Relaxed structures: ThCu2Ge2

Films of ThCu2Ge2 with (100) faces were cut to different thicknesses. Each has the bulk's composition, and bare surfaces. Indices refer to the conventional cell of the ordered crystal (I4/mmm). The in-plane lattice was held at the bulk's, and all atoms relaxed.

ThCu2Ge2 (I4/mmm), relaxed in PBEsol:
{"group": "I4/mmm", "cell": {"a": 4.144, "c": 9.972}, "sites": [["Cu", "4d", 0, 0.5, 0.25], ["Ge", "4e", 0, 0, 0.3754], ["Th", "2a", 0, 0, 0]]}

The (100) surface of ThCu2Ge2 (I4/mmm), 4.1 Å film, relaxed in PBEsol:
10
Lattice="9.9724 0 0 0 4.144 0 0 0 15.072" pbc="T T F"
Cu 2.617 0 6.416
Cu 7.355 0 6.416
Ge 1.485 2.072 6.371
Ge 8.487 2.072 6.371
Th 4.986 2.072 7.014
Th 0 0 8.058
Ge 3.501 0 8.701
Ge 6.471 0 8.701
Cu 2.369 2.072 8.656
Cu 7.604 2.072 8.656

The (100) surface of ThCu2Ge2 (I4/mmm), 6.2 Å film, relaxed in PBEsol:
15
Lattice="9.9724 0 0 0 4.144 0 0 0 17.144" pbc="T T F"
Ge 1.281 2.072 6.349
Ge 8.692 2.072 6.349
Cu 2.453 0 6.569
Cu 7.519 0 6.569
Th 4.986 2.072 6.675
Th 0 0 8.572
Ge 3.723 0 8.572
Ge 6.249 0 8.572
Cu 2.367 2.072 8.572
Cu 7.606 2.072 8.572
Th 4.986 2.072 10.469
Cu 2.453 0 10.575
Cu 7.519 0 10.575
Ge 1.281 2.072 10.795
Ge 8.692 2.072 10.795

The (100) surface of ThCu2Ge2 (I4/mmm), 8.3 Å film, relaxed in PBEsol:
20
Lattice="9.9724 0 0 0 4.144 0 0 0 19.216" pbc="T T F"
Ge 1.331 2.072 6.345
Ge 8.641 2.072 6.345
Cu 2.5 0 6.574
Cu 7.473 0 6.574
Th 4.986 2.072 6.655
Th 0 0 8.486
Ge 3.742 0 8.592
Ge 6.231 0 8.592
Cu 2.453 2.072 8.558
Cu 7.52 2.072 8.558
Ge 1.245 2.072 10.624
Ge 8.728 2.072 10.624
Cu 2.534 0 10.658
Cu 7.439 0 10.658
Th 4.986 2.072 10.73
Th 0 0 12.561
Cu 2.487 2.072 12.642
Cu 7.486 2.072 12.642
Ge 3.655 0 12.871
Ge 6.318 0 12.871
